Relaxed structures: In4GaAs2Sb3

In In4GaAs2Sb3, every Sb atom was replaced by P or Bi. Each began in the structure of In4GaAs2Sb3, and the atoms and the lattice relaxed within its symmetry.

In4GaAs2Bi3 (I-4m2), held on the lattice of In4GaAs2Sb3, relaxed in PBE:
{"group": "I-4m2", "cell": {"a": 4.512, "c": 31.777}, "sites": [["As", "4f", 0, 0.5, 0.038], ["Bi", "2c", 0, 0.5, 0.25], ["Bi", "4f", 0, 0.5, 0.639], ["Ga", "2b", 0, 0, 0.5], ["In", "4e", 0, 0, 0.0832], ["In", "4e", 0, 0, 0.3058]]}
